AgFeH4 (Cmmm)

AgFeH4 was derived from LiFeF4 (Cmmm) by replacing F by H, then replacing Li by Ag.

How was it computed?
We optimised the atoms and lattice with plane-wave rev-vdW-DF2 in VASP, keeping the symmetry. We then ran r2SCAN+rVV10 (VASP) on the result.

Computing times, on virtual CPUs of a shared server
Method | k-points | One run
rev-vdW-DF2 (VASP) | 8×8×14 | 3 min on 1 CPU
r2SCAN+rVV10 (VASP) | 8×8×14 | 4.2 min on 4 CPUs
One run is the wall time to compute the 6-atom cell from scratch, at fixed geometry with those k-points, plus any analysis of its bands, orbitals and charges, which differs between methods.

A machine-learned potential finds that this structure, once disturbed, distorts and gains at least 83 meV per atom. The density of states is a broadened average over interpolated bands, and can be 20% or more from the value at the Fermi level itself. Bulk AgFeH4 was computed with parallel spins. At its relaxed geometry under rev-vdW-DF2, the lower of two antiparallel starts ends within 15 meV per magnetic atom, so the true order is left open.

Where are the atoms?
data_AgFeH4
_symmetry_space_group_name_H-M 'Cmmm'
_symmetry_Int_Tables_number 65
_cell_length_a 6.007
_cell_length_b 6.326
_cell_length_c 2.63
_cell_angle_alpha 90
_cell_angle_beta 90
_cell_angle_gamma 90
loop_
_atom_site_label
_atom_site_fract_x
_atom_site_fract_y
_atom_site_fract_z
Ag1 0 0 0.5
H1 0.2242 0 0
H2 0 0.3304 0.5
Fe1 0 0.5 0

What does the calculation predict?
Method | Formation energy (eV/atom) | Spin moment per atom (μB) | Volume per atom (Å³) | Density of states at E_F (states/eV per atom)
rev-vdW-DF2 | 0.333 | 0.30 | 8.33 | 0.52
r2SCAN+rVV10 | n/a | 0.36 | n/a | 0.47

It has no band gap in rev-vdW-DF2, and the states at the Fermi level are mainly Fe d. Local-orbital LDA in the program SIESTA disagrees on the formation energy, giving 0.131 eV/atom.

What is known of its stability?
In rev-vdW-DF2 it is unstable against its elements.